Relaxed structures: TaMo3Ru10Co2

Hydrostatic pressure was applied to TaMo3Ru10Co2. The atoms and the lattice relaxed at each pressure.

TaMo3Ru10Co2 (I4/mmm), relaxed in N12 (VASP):
{"group": "I4/mmm", "cell": {"a": 5.376, "c": 15.059}, "sites": [["Co", "4d", 0, 0.5, 0.25], ["Mo", "2b", 0, 0, 0.5], ["Mo", "4e", 0, 0, 0.2495], ["Ru", "4c", 0, 0.5, 0], ["Ru", "16m", 0.2469, 0.2469, 0.3704], ["Ta", "2a", 0, 0, 0]]}

TaMo3Ru10Co2 (I4/mmm), at 2.5 GPa, relaxed in r2SCAN (VASP):
{"group": "I4/mmm", "cell": {"a": 5.381, "c": 15.078}, "sites": [["Co", "4d", 0, 0.5, 0.25], ["Mo", "2b", 0, 0, 0.5], ["Mo", "4e", 0, 0, 0.2494], ["Ru", "4c", 0, 0.5, 0], ["Ru", "16m", 0.2469, 0.2469, 0.3702], ["Ta", "2a", 0, 0, 0]]}

TaMo3Ru10Co2 (I4/mmm), at 2.5 GPa, relaxed in PBEsol (VASP):
{"group": "I4/mmm", "cell": {"a": 5.35, "c": 14.992}, "sites": [["Co", "4d", 0, 0.5, 0.25], ["Mo", "2b", 0, 0, 0.5], ["Mo", "4e", 0, 0, 0.2495], ["Ru", "4c", 0, 0.5, 0], ["Ru", "16m", 0.247, 0.247, 0.3705], ["Ta", "2a", 0, 0, 0]]}

TaMo3Ru10Co2 (I4/mmm), at 2.5 GPa, relaxed in N12 (VASP):
{"group": "I4/mmm", "cell": {"a": 5.362, "c": 15.018}, "sites": [["Co", "4d", 0, 0.5, 0.25], ["Mo", "2b", 0, 0, 0.5], ["Mo", "4e", 0, 0, 0.2495], ["Ru", "4c", 0, 0.5, 0], ["Ru", "16m", 0.247, 0.247, 0.3704], ["Ta", "2a", 0, 0, 0]]}

TaMo3Ru10Co2 (I4/mmm), at 5 GPa, relaxed in r2SCAN (VASP):
{"group": "I4/mmm", "cell": {"a": 5.367, "c": 15.039}, "sites": [["Co", "4d", 0, 0.5, 0.25], ["Mo", "2b", 0, 0, 0.5], ["Mo", "4e", 0, 0, 0.2494], ["Ru", "4c", 0, 0.5, 0], ["Ru", "16m", 0.2469, 0.2469, 0.3702], ["Ta", "2a", 0, 0, 0]]}

TaMo3Ru10Co2 (I4/mmm), at 5 GPa, relaxed in PBEsol (VASP):
{"group": "I4/mmm", "cell": {"a": 5.337, "c": 14.954}, "sites": [["Co", "4d", 0, 0.5, 0.25], ["Mo", "2b", 0, 0, 0.5], ["Mo", "4e", 0, 0, 0.2495], ["Ru", "4c", 0, 0.5, 0], ["Ru", "16m", 0.2471, 0.2471, 0.3705], ["Ta", "2a", 0, 0, 0]]}

TaMo3Ru10Co2 (I4/mmm), at 5 GPa, relaxed in N12 (VASP):
{"group": "I4/mmm", "cell": {"a": 5.348, "c": 14.978}, "sites": [["Co", "4d", 0, 0.5, 0.25], ["Mo", "2b", 0, 0, 0.5], ["Mo", "4e", 0, 0, 0.2495], ["Ru", "4c", 0, 0.5, 0], ["Ru", "16m", 0.247, 0.247, 0.3704], ["Ta", "2a", 0, 0, 0]]}

TaMo3Ru10Co2 (I4/mmm), at 7.5 GPa, relaxed in r2SCAN (VASP):
{"group": "I4/mmm", "cell": {"a": 5.354, "c": 15.001}, "sites": [["Co", "4d", 0, 0.5, 0.25], ["Mo", "2b", 0, 0, 0.5], ["Mo", "4e", 0, 0, 0.2494], ["Ru", "4c", 0, 0.5, 0], ["Ru", "16m", 0.247, 0.247, 0.3702], ["Ta", "2a", 0, 0, 0]]}

TaMo3Ru10Co2 (I4/mmm), at 7.5 GPa, relaxed in PBEsol (VASP):
{"group": "I4/mmm", "cell": {"a": 5.324, "c": 14.917}, "sites": [["Co", "4d", 0, 0.5, 0.25], ["Mo", "2b", 0, 0, 0.5], ["Mo", "4e", 0, 0, 0.2495], ["Ru", "4c", 0, 0.5, 0], ["Ru", "16m", 0.2471, 0.2471, 0.3705], ["Ta", "2a", 0, 0, 0]]}

TaMo3Ru10Co2 (I4/mmm), at 7.5 GPa, relaxed in N12 (VASP):
{"group": "I4/mmm", "cell": {"a": 5.334, "c": 14.94}, "sites": [["Co", "4d", 0, 0.5, 0.25], ["Mo", "2b", 0, 0, 0.5], ["Mo", "4e", 0, 0, 0.2495], ["Ru", "4c", 0, 0.5, 0], ["Ru", "16m", 0.2471, 0.2471, 0.3704], ["Ta", "2a", 0, 0, 0]]}

TaMo3Ru10Co2 (I4/mmm), at 10 GPa, relaxed in r2SCAN (VASP):
{"group": "I4/mmm", "cell": {"a": 5.341, "c": 14.964}, "sites": [["Co", "4d", 0, 0.5, 0.25], ["Mo", "2b", 0, 0, 0.5], ["Mo", "4e", 0, 0, 0.2494], ["Ru", "4c", 0, 0.5, 0], ["Ru", "16m", 0.2471, 0.2471, 0.3702], ["Ta", "2a", 0, 0, 0]]}

TaMo3Ru10Co2 (I4/mmm), at 10 GPa, relaxed in PBEsol (VASP):
{"group": "I4/mmm", "cell": {"a": 5.312, "c": 14.882}, "sites": [["Co", "4d", 0, 0.5, 0.25], ["Mo", "2b", 0, 0, 0.5], ["Mo", "4e", 0, 0, 0.2495], ["Ru", "4c", 0, 0.5, 0], ["Ru", "16m", 0.2472, 0.2472, 0.3705], ["Ta", "2a", 0, 0, 0]]}

TaMo3Ru10Co2 (I4/mmm), at 10 GPa, relaxed in N12 (VASP):
{"group": "I4/mmm", "cell": {"a": 5.321, "c": 14.903}, "sites": [["Co", "4d", 0, 0.5, 0.25], ["Mo", "2b", 0, 0, 0.5], ["Mo", "4e", 0, 0, 0.2495], ["Ru", "4c", 0, 0.5, 0], ["Ru", "16m", 0.2472, 0.2472, 0.3704], ["Ta", "2a", 0, 0, 0]]}
